Relaxed structures: NiPt

In NiPt, one Pt atom in 16 was replaced by Fe, Pd or Ir. All runs used one cell of 32 atoms, in which the atoms and the lattice relaxed.

Fe substituting for Pt in NiPt (R-3m), 1 in 16, spin-polarized, relaxed in LDA (VASP):
{"group": "R-3m", "cell": {"a": 10.618, "c": 12.404}, "sites": [["Fe", "3a", 0, 0, 0], ["Ni", "3b", 0, 0, 0.5], ["Ni", "9d", 0, 0.5, 0.5], ["Ni", "18g", 0, 0.253, 0.5], ["Ni", "18h", 0.0798, 0.1596, 0.1651], ["Pt", "9e", 0, 0.5, 0], ["Pt", "18f", 0, 0.2456, 0], ["Pt", "18h", 0.084, 0.1679, 0.6659]]}

Pd substituting for Pt in NiPt (R-3m), 1 in 16, spin-polarized, relaxed in LDA (VASP):
{"group": "R-3m", "cell": {"a": 10.656, "c": 12.421}, "sites": [["Ni", "3b", 0, 0, 0.5], ["Ni", "9d", 0, 0.5, 0.5], ["Ni", "18g", 0, 0.2501, 0.5], ["Ni", "18h", 0.0837, 0.1674, 0.1667], ["Pd", "3a", 0, 0, 0], ["Pt", "9e", 0, 0.5, 0], ["Pt", "18f", 0, 0.2495, 0], ["Pt", "18h", 0.0834, 0.1668, 0.6668]]}

Ir substituting for Pt in NiPt (R-3m), 1 in 16, spin-polarized, relaxed in LDA (VASP):
{"group": "R-3m", "cell": {"a": 10.654, "c": 12.417}, "sites": [["Ir", "3a", 0, 0, 0], ["Ni", "3b", 0, 0, 0.5], ["Ni", "9d", 0, 0.5, 0.5], ["Ni", "18g", 0, 0.2514, 0.5], ["Ni", "18h", 0.0815, 0.163, 0.1662], ["Pt", "9e", 0, 0.5, 0], ["Pt", "18f", 0, 0.2484, 0], ["Pt", "18h", 0.0835, 0.167, 0.666]]}
